Crystal record: Cs2TiF2I4 (C2/m)

Cs2TiF2I4 was modelled from Cs2SnF2Br4 (C2/m) by replacing Sn by Ti, then replacing Br by I.

How was it computed?
Structure relaxed by r2SCAN in the program VASP. Also run on that structure: the hybrid HSE06 (Quantum ESPRESSO). Relaxed separately: PBEsol (VASP).

Computing times, on virtual CPUs of a shared Intel Xeon server
Method | k-points | One run
r2SCAN (VASP) | 4×4×4 | not given
PBEsol (VASP) | 4×4×4 | not given
r2SCAN (Quantum ESPRESSO) | 4×4×4 | 11 min on 16 CPUs
MN15-L (VASP) | 4×4×4 | not given
HSE06 (Quantum ESPRESSO) | 2×2×2 | 8.6 min on 16 CPUs
HSEsol (VASP) | 2×2×2 | not given
One run is the wall time to compute the 9-atom cell from scratch, at fixed geometry with those k-points, plus any analysis of its bands, orbitals and charges, which differs between methods.

Spin-orbit coupling is left out of the properties listed below, though the crystal holds I. The formation energy's elemental references include the I2 molecule. Optical values are for the mean permittivity over polarisations, from direct transitions, broadened by 0.1 eV or more, and lack excitons, local fields and phonons. They have a k-mesh of their own, which can leave them a few per cent off. For HSE06 they come from the transitions of r2SCAN, all moved by the difference between the direct gaps, which can jump by a few tenths of an eV where that gap changes its k-point or its bands. The onset of absorption is not the band gap. In tests on known crystals, it was typically 23% too low in PBEsol and 8% too low in r2SCAN, but 9% too high with the hybrid HSE06. They have a k-mesh of their own (6×6×6), which can leave them a few per cent off. In tests on transparent crystals, the index at 589 nm was typically 11% too high in PBEsol and 6% too high in r2SCAN, and 3 or 4% off with the hybrid HSE06.

Where are the atoms?
{"space_group": "C2/m (No. 12)", "abc_angstrom": [13.224, 8.303, 8.069], "angles": [90, 126.15, 90], "sites": [["F", "4i", 0.1668, 0, 0.1074], ["I", "8j", 0.0381, 0.2385, 0.2765], ["Ti", "2a", 0, 0, 0], ["Cs", "4i", 0.7492, 0, 0.1843]]}

Ti has 2 F at 1.83 and 4 I at 2.80 Å.

What does the calculation predict?
Property | r2SCAN | HSE06 | PBEsol
Band gap (eV) | 1.09 | 1.93 | 0.73
Formation energy (eV/atom) | −2.159 | n/a | −1.981
Volume per atom (Å³) | 39.74 | n/a | 37.39
Onset of strong absorption (10 per μm), in eV | n/a | 2.34 | n/a
Reflectance at 589 nm (%) | 9.1 | 14.5 | 12.7
Refractive index at 589 nm | 1.85 | 2.23 | 2.11

In r2SCAN the valence edge is mainly I p; the conduction edge is mainly Ti d. LDA in the program GPAW disagrees on the volume per atom, giving 33.90 Å³. Local-orbital LDA in the program SIESTA disagrees on the volume per atom, giving 34.17 Å³.

What is known of its stability?
At 0 K, the machine-learned potential PET-MAD-S 1.6 finds almost no stiffness against one strain.